Magnetic moments of LaFe2B2 (Fddd)

The starting structure is that of LaOs2B2 (Fddd), with Os replaced by Fe.

VASP relaxed the atoms and the lattice in PBE, with PBE PAW potentials (B, Fe_pv, La), a 520 eV cutoff, Gaussian smearing of 0.1 eV and 6×6×6 k-points along the computed cell's own vectors. The spins are collinear and spin–orbit coupling is left out, so no moment has an orbital part. An atom's moment is the part within a sphere round it, so the atoms' moments needn't add up to the cell's.

Computing times, on virtual CPUs of a shared server
Method | k-points | Work | Runs | Total CPU time
PBE (VASP) | 6×6×6 | 1 cell of 10 atoms, relaxed | 5 | 6.2 h
A total includes any relaxation, mostly from another method's geometry, and further runs for band edges, spin states, other properties or references, whose cells and meshes can differ.

The PBE formation energy is against the pure elements, each relaxed by the same method, and has no fitted corrections. In a test on known compounds, such values lay typically 0.05 eV per atom from measured enthalpies, and over 0.18 in one case of ten. It doesn't show whether the crystal is stable against other compounds.

The crystal is orthorhombic (Fddd). Its 10-atom cell in fractional coordinates:
a, b, c = 6.651, 5.81, 5.321 Å; α, β, γ = 73.24°, 56.76°, 50°
B 0.3264 0.6736 0.3264
B 0.6736 0.3264 0.6736
B 0.5764 0.9236 0.5764
B 0.9236 0.5764 0.9236
Fe 0.6315 0.6315 0.3685
Fe 0.3685 0.3685 0.6315
Fe 0.6185 0.6185 0.8815
Fe 0.8815 0.8815 0.6185
La 0 0 0
La 0.25 0.25 0.25

Spin moments in μB, in the same order of atoms:
PBE: 0.00 0.00 0.00 0.00 0.03 0.03 0.03 0.03 0.00 0.00

Net spin moment of the 10-atom cell: PBE gives 0.12 μB
Formation energy: PBE gives −0.319 eV/atom
Volume: PBE gives 13.11 Å³ per atom

In PBE the state given has no atom with a moment of 0.1 μB or more, and no gap or one of under 0.1 eV. Its spins started with sizes of 3 μB on Fe. The crystal was first relaxed from a start with parallel spins, and two other patterns of signs were then tried at that geometry. Both ended with much the same moments as the first. An order that wasn't tried may lie lower. The relaxation kept the symmetry of the atoms and their starting spins. Any distortions of under 0.02 Å were then averaged out.